Relaxed structures: AlCu

Biaxial strain was applied to AlCu in the (10-10) plane. Positive strain is tensile. Indices refer to the conventional cell of the ordered crystal (R-3m). On the cubic axes of the simpler crystal in which Al and Cu aren't told apart, (10-10) is of the type {211}. The atoms and the rest of the lattice relaxed, so that the only stress is the imposed one.

AlCu (R-3m), +0.8% biaxial strain in the (10-10) plane, relaxed in PBE (VASP):
{"group": "C2/m", "cell": {"a": 4.775, "b": 2.804, "c": 4.453, "beta": 111.1}, "sites": [["Al", "2d", 0, 0.5, 0.5], ["Cu", "2a", 0, 0, 0]]}

AlCu (R-3m), +1.6% biaxial strain in the (10-10) plane, relaxed in PBE (VASP):
{"group": "C2/m", "cell": {"a": 4.737, "b": 2.826, "c": 4.48, "beta": 110.85}, "sites": [["Al", "2d", 0, 0.5, 0.5], ["Cu", "2a", 0, 0, 0]]}

AlCu (R-3m), +2.4% biaxial strain in the (10-10) plane, relaxed in PBE (VASP):
{"group": "C2/m", "cell": {"a": 4.703, "b": 2.849, "c": 4.51, "beta": 110.65}, "sites": [["Al", "2d", 0, 0.5, 0.5], ["Cu", "2a", 0, 0, 0]]}

AlCu (R-3m), +2.4% biaxial strain in the (10-10) plane, other dimensions held, relaxed in PBE (VASP):
{"group": "C2/m", "cell": {"a": 4.818, "b": 2.849, "c": 4.515, "beta": 110.84}, "sites": [["Al", "2d", 0, 0.5, 0.5], ["Cu", "2a", 0, 0, 0]]}
